Crystal record: AuCu2Sb (P-6m2)

AuCu2Sb was derived from AuCu2Sn (P-6m2; itself made from SnCu by substitution) by replacing Sn by Sb.

How was it computed?
PBE: plane-wave DFT (VASP), gave the structure
PET-OMAD-S: machine-learned potential, relaxed for itself

Computing times, on virtual CPUs of a shared server
Method | k-points | One run
PBE (VASP) | 10×10×7 | 46 s on 1 CPU
PET-OMAD-S | n/a | under 1 s on 1 CPU
One run is the wall time to compute the 4-atom cell from scratch, at fixed geometry with those k-points, plus any analysis of its bands, orbitals and charges, which differs between methods.

A machine-learned potential finds that this structure, once disturbed, distorts and gains at least 12 meV per atom. The density of states is a broadened average over interpolated bands, and can be 20% or more from the value at the Fermi level itself. The Fermi velocity is from interpolated bands, which at times puts it 10 to 20% too low.

Where are the atoms?
Hexagonal, P-6m2 (No. 187), with a = 4.084 Å, c = 5.048 Å
Cu 2i (2/3, 1/3, 0.251)
Sb 1a (0, 0, 0)
Au 1d (1/3, 2/3, 1/2)

What does the calculation predict?
Property | PBE | PET-OMAD-S
Formation energy (eV/atom) | 0.090 | 0.093
Volume per atom (Å³) | 18.23 | 17.19
Bulk modulus (GPa) | n/a | 111
Density of states at E_F (states/eV per atom) | 0.46 | n/a
Mean Fermi velocity (10⁵ m/s) | 8.9 | n/a

It has no band gap in PBE.

What is known of its stability?
At 0 K, PET-OMAD-S finds a vibration that is very soft or unstable. In PBE it is unstable against its elements.